Relaxed structures: LiCuCl2

In LiCuCl2 at 9 GPa, every Cu atom was replaced by Na, In or Au. Each began in the structure of LiCuCl2, and the atoms and the lattice relaxed at 9 GPa within its symmetry.

LiCuCl2 (R-3m), at 9 GPa, relaxed in PBEsol (GPAW):
{"group": "R-3m", "cell": {"a": 3.458, "c": 16.397}, "sites": [["Cl", "6c", 0, 0, 0.2495], ["Cu", "3a", 0, 0, 0], ["Li", "3b", 0, 0, 0.5]]}

LiCuCl2 (R-3m), at 9 GPa, relaxed in revPBE+D3 (SIESTA):
{"group": "R-3m", "cell": {"a": 3.501, "c": 16.342}, "sites": [["Cl", "6c", 0, 0, 0.2479], ["Cu", "3a", 0, 0, 0], ["Li", "3b", 0, 0, 0.5]]}

LiNaCl2 (R-3m), at 9 GPa, relaxed in r2SCAN (our DFT code):
{"group": "R-3m", "cell": {"a": 3.538, "c": 17.696}, "sites": [["Cl", "6c", 0, 0, 0.2424], ["Li", "3b", 0, 0, 0.5], ["Na", "3a", 0, 0, 0]]}

LiNaCl2 (R-3m), at 9 GPa, relaxed in PBE (our DFT code):
{"group": "R-3m", "cell": {"a": 3.556, "c": 17.82}, "sites": [["Cl", "6c", 0, 0, 0.2419], ["Li", "3b", 0, 0, 0.5], ["Na", "3a", 0, 0, 0]]}

LiNaCl2 (R-3m), at 9 GPa, relaxed in PBEsol (GPAW):
{"group": "R-3m", "cell": {"a": 3.52, "c": 17.664}, "sites": [["Cl", "6c", 0, 0, 0.242], ["Li", "3b", 0, 0, 0.5], ["Na", "3a", 0, 0, 0]]}

LiNaCl2 (R-3m), at 9 GPa, relaxed in revPBE+D3 (SIESTA):
{"group": "R-3m", "cell": {"a": 3.551, "c": 17.892}, "sites": [["Cl", "6c", 0, 0, 0.2418], ["Li", "3b", 0, 0, 0.5], ["Na", "3a", 0, 0, 0]]}

LiInCl2 (R-3m), at 9 GPa, relaxed in r2SCAN (our DFT code):
{"group": "R-3m", "cell": {"a": 3.431, "c": 21.607}, "sites": [["Cl", "6c", 0, 0, 0.2295], ["In", "3a", 0, 0, 0], ["Li", "3b", 0, 0, 0.5]]}

LiInCl2 (R-3m), at 9 GPa, relaxed in PBE (our DFT code):
{"group": "R-3m", "cell": {"a": 3.46, "c": 21.573}, "sites": [["Cl", "6c", 0, 0, 0.2294], ["In", "3a", 0, 0, 0], ["Li", "3b", 0, 0, 0.5]]}

LiInCl2 (R-3m), at 9 GPa, relaxed in PBEsol (GPAW):
{"group": "R-3m", "cell": {"a": 3.389, "c": 21.462}, "sites": [["Cl", "6c", 0, 0, 0.2301], ["In", "3a", 0, 0, 0], ["Li", "3b", 0, 0, 0.5]]}

LiInCl2 (R-3m), at 9 GPa, relaxed in revPBE+D3 (SIESTA):
{"group": "R-3m", "cell": {"a": 3.445, "c": 21.528}, "sites": [["Cl", "6c", 0, 0, 0.2291], ["In", "3a", 0, 0, 0], ["Li", "3b", 0, 0, 0.5]]}

LiAuCl2 (R-3m), at 9 GPa, relaxed in r2SCAN (our DFT code):
{"group": "R-3m", "cell": {"a": 3.395, "c": 19.704}, "sites": [["Au", "3a", 0, 0, 0], ["Cl", "6c", 0, 0, 0.2366], ["Li", "3b", 0, 0, 0.5]]}

LiAuCl2 (R-3m), at 9 GPa, relaxed in PBE (our DFT code):
{"group": "R-3m", "cell": {"a": 3.405, "c": 19.827}, "sites": [["Au", "3a", 0, 0, 0], ["Cl", "6c", 0, 0, 0.2364], ["Li", "3b", 0, 0, 0.5]]}

LiAuCl2 (R-3m), at 9 GPa, relaxed in PBEsol (GPAW):
{"group": "R-3m", "cell": {"a": 3.336, "c": 19.81}, "sites": [["Au", "3a", 0, 0, 0], ["Cl", "6c", 0, 0, 0.2369], ["Li", "3b", 0, 0, 0.5]]}

LiAuCl2 (R-3m), at 9 GPa, relaxed in revPBE+D3 (SIESTA):
{"group": "R-3m", "cell": {"a": 3.37, "c": 20.134}, "sites": [["Au", "3a", 0, 0, 0], ["Cl", "6c", 0, 0, 0.2352], ["Li", "3b", 0, 0, 0.5]]}
